Relaxed structures: ZnO

In ZnO, a fraction x of the O atoms was replaced by S. Every composition used one cell of 12 atoms with 6 of these sites, and the atoms and the lattice relaxed.

ZnO (started in R3m), relaxed in PBEsol+D3 (SIESTA):
{"group": "Cm", "cell": {"a": 5.561, "b": 3.214, "c": 7.995, "beta": 103.43}, "sites": [["O", "2a", 0.0286, 0.5, 0.5852], ["O", "2a", 0.0837, 0, 0.252], ["O", "2a", 0.3063, 0, 0.9185], ["Zn", "2a", 0, 0, 0], ["Zn", "2a", 0.222, 0, 0.6658], ["Zn", "2a", 0.4443, 0, 0.3332]]}

Zn3SO2 (Pm), relaxed in HSE06 (our DFT code):
{"group": "Pm", "cell": {"a": 5.88, "b": 3.461, "c": 8.65, "beta": 103.35}, "sites": [["O", "1a", 0.3048, 0, 0.9181], ["O", "1b", 0.0377, 0.5, 0.6027], ["O", "1b", 0.5802, 0.5, 0.2329], ["O", "1b", 0.8083, 0.5, 0.92], ["S", "1a", 0.0662, 0, 0.2516], ["S", "1a", 0.5367, 0, 0.5766], ["Zn", "1a", 0.2075, 0, 0.6777], ["Zn", "1a", 0.4642, 0, 0.2998], ["Zn", "1a", 0.9895, 0, 0.9815], ["Zn", "1b", 0.5011, 0.5, 0.9928], ["Zn", "1b", 0.7576, 0.5, 0.6902], ["Zn", "1b", 0.916, 0.5, 0.3655]]}

Zn3SO2 (Pm), relaxed in PBEsol (our DFT code):
{"group": "Pm", "cell": {"a": 5.823, "b": 3.439, "c": 8.59, "beta": 103.35}, "sites": [["O", "1a", 0.3054, 0, 0.9182], ["O", "1b", 0.0392, 0.5, 0.6025], ["O", "1b", 0.5797, 0.5, 0.2328], ["O", "1b", 0.8082, 0.5, 0.9207], ["S", "1a", 0.0655, 0, 0.2512], ["S", "1a", 0.5366, 0, 0.5761], ["Zn", "1a", 0.2085, 0, 0.6777], ["Zn", "1a", 0.464, 0, 0.3009], ["Zn", "1a", 0.9893, 0, 0.9815], ["Zn", "1b", 0.5001, 0.5, 0.9925], ["Zn", "1b", 0.7566, 0.5, 0.69], ["Zn", "1b", 0.9167, 0.5, 0.3655]]}

Zn3SO2 (Pm), relaxed in r2SCAN (our DFT code):
{"group": "Pm", "cell": {"a": 5.837, "b": 3.452, "c": 8.606, "beta": 103.31}, "sites": [["O", "1a", 0.3052, 0, 0.9183], ["O", "1b", 0.0401, 0.5, 0.6029], ["O", "1b", 0.5788, 0.5, 0.2327], ["O", "1b", 0.8083, 0.5, 0.9205], ["S", "1a", 0.0644, 0, 0.2513], ["S", "1a", 0.5383, 0, 0.5764], ["Zn", "1a", 0.2089, 0, 0.6777], ["Zn", "1a", 0.4633, 0, 0.2998], ["Zn", "1a", 0.9888, 0, 0.9812], ["Zn", "1b", 0.5001, 0.5, 0.9926], ["Zn", "1b", 0.758, 0.5, 0.6902], ["Zn", "1b", 0.9155, 0.5, 0.3658]]}

Zn2SO (Pm), relaxed in PBEsol (our DFT code):
{"group": "Pm", "cell": {"a": 5.999, "b": 3.528, "c": 8.799, "beta": 103.39}, "sites": [["O", "1b", 0.0262, 0.5, 0.5902], ["O", "1b", 0.5851, 0.5, 0.2441], ["O", "1b", 0.8094, 0.5, 0.9213], ["S", "1a", 0.0691, 0, 0.2579], ["S", "1a", 0.3034, 0, 0.9139], ["S", "1a", 0.5453, 0, 0.577], ["Zn", "1a", 0.1947, 0, 0.6433], ["Zn", "1a", 0.4659, 0, 0.3063], ["Zn", "1a", 0.9636, 0, 0.9915], ["Zn", "1b", 0.5349, 0.5, 0.0118], ["Zn", "1b", 0.7601, 0.5, 0.6914], ["Zn", "1b", 0.9121, 0.5, 0.3605]]}

Zn2SO (Pm), relaxed in r2SCAN (our DFT code):
{"group": "Pm", "cell": {"a": 6.018, "b": 3.544, "c": 8.829, "beta": 103.4}, "sites": [["O", "1b", 0.0272, 0.5, 0.59], ["O", "1b", 0.5842, 0.5, 0.2443], ["O", "1b", 0.8093, 0.5, 0.9214], ["S", "1a", 0.0672, 0, 0.2577], ["S", "1a", 0.3036, 0, 0.9141], ["S", "1a", 0.5472, 0, 0.5772], ["Zn", "1a", 0.195, 0, 0.6428], ["Zn", "1a", 0.4651, 0, 0.3057], ["Zn", "1a", 0.9625, 0, 0.991], ["Zn", "1b", 0.5356, 0.5, 0.0124], ["Zn", "1b", 0.7623, 0.5, 0.6919], ["Zn", "1b", 0.9105, 0.5, 0.3609]]}

Zn2SO (Pm), relaxed in N12 (VASP):
{"group": "Pm", "cell": {"a": 6.024, "b": 3.522, "c": 8.793, "beta": 103.35}, "sites": [["O", "1b", 0.024, 0.5, 0.5887], ["O", "1b", 0.5861, 0.5, 0.2451], ["O", "1b", 0.8093, 0.5, 0.9216], ["S", "1a", 0.0711, 0, 0.2577], ["S", "1a", 0.3038, 0, 0.9138], ["S", "1a", 0.5435, 0, 0.5784], ["Zn", "1a", 0.1939, 0, 0.6433], ["Zn", "1a", 0.4654, 0, 0.3088], ["Zn", "1a", 0.9664, 0, 0.9918], ["Zn", "1b", 0.5343, 0.5, 0.0121], ["Zn", "1b", 0.7587, 0.5, 0.6905], ["Zn", "1b", 0.9133, 0.5, 0.3577]]}

Zn2SO (Pm), relaxed in PBEsol+D3 (SIESTA):
{"group": "Pm", "cell": {"a": 5.892, "b": 3.522, "c": 8.784, "beta": 103.54}, "sites": [["O", "1b", 0.0342, 0.5, 0.5911], ["O", "1b", 0.5767, 0.5, 0.2435], ["O", "1b", 0.8106, 0.5, 0.922], ["S", "1a", 0.0596, 0, 0.2569], ["S", "1a", 0.3036, 0, 0.912], ["S", "1a", 0.5543, 0, 0.5751], ["Zn", "1a", 0.2018, 0, 0.6426], ["Zn", "1a", 0.4605, 0, 0.3051], ["Zn", "1a", 0.9612, 0, 0.991], ["Zn", "1b", 0.5338, 0.5, 0.013], ["Zn", "1b", 0.7658, 0.5, 0.694], ["Zn", "1b", 0.9077, 0.5, 0.3631]]}

Zn6S5O (Pm), relaxed in PBEsol (our DFT code):
{"group": "Pm", "cell": {"a": 6.392, "b": 3.702, "c": 9.291, "beta": 103.18}, "sites": [["O", "1b", 0.5852, 0.5, 0.2522], ["S", "1a", 0.081, 0, 0.2517], ["S", "1a", 0.3174, 0, 0.927], ["S", "1a", 0.53, 0, 0.57], ["S", "1b", 0.0267, 0.5, 0.5826], ["S", "1b", 0.798, 0.5, 0.9203], ["Zn", "1a", 0.2293, 0, 0.6675], ["Zn", "1a", 0.4645, 0, 0.3138], ["Zn", "1a", 0.9995, 0, 0.999], ["Zn", "1b", 0.5097, 0.5, 0.0319], ["Zn", "1b", 0.7196, 0.5, 0.6683], ["Zn", "1b", 0.9089, 0.5, 0.3251]]}
